Computed properties of RuCo2AgAl4 (R-3m)

The starting structure is that of RuNiAl2 (Fm-3m), with Ni replaced by Co and half of the Ru replaced by Ag in one ordered arrangement.

The geometry is from PBEsol (VASP, 500 eV cutoff) under symmetry constraints. Single-point runs followed with LAK (VASP). Values from the machine-learned potential PET-OMat-S follow a separate relaxation.

Computing times, on virtual CPUs of a shared server
Method | k-points | One run
PBEsol (VASP) | 11×11×11 | 4 min on 4 CPUs
LAK (VASP) | 11×11×11 | 7.4 min on 12 CPUs
PET-OMat-S | n/a | under 1 s on 1 CPU
One run is the wall time to compute the 8-atom cell from scratch, at fixed geometry with those k-points, plus any analysis of its bands, orbitals and charges, which differs between methods.

The density of states is a broadened average over interpolated bands, and can be 20% or more from the value at the Fermi level itself. Bulk RuCo2AgAl4 was computed with parallel spins. At its relaxed geometry under PBEsol, one antiparallel start ends within 15 meV per magnetic atom, so the true order is left open.

The crystal is trigonal, R-3m (No. 166, hexagonal axes), with a = 4.173 Å, c = 20.538 Å. Its sites are Al 6c (0, 0, 0.3708), 6c (0, 0, 0.1205); Co 6c (0, 0, 0.2493); Ru 3a (0, 0, 0); Ag 3b (0, 0, 1/2).

At 0 K, PET-OMat-S finds no imaginary vibration in a supercell of 32 atoms.

Formation energy (eV/atom): PBEsol gives −0.431, PET-OMat-S gives −0.417
Spin moment per atom (μB): PBEsol gives 0.13, LAK gives 0.23
Volume per atom (Å³): PBEsol gives 12.90, PET-OMat-S gives 13.28
Bulk modulus (GPa): PET-OMat-S gives 154
Density of states at E_F (states/eV per atom): PBEsol gives 0.55, LAK gives 0.21

It has no band gap in PBEsol, and the states at the Fermi level are mainly Co d.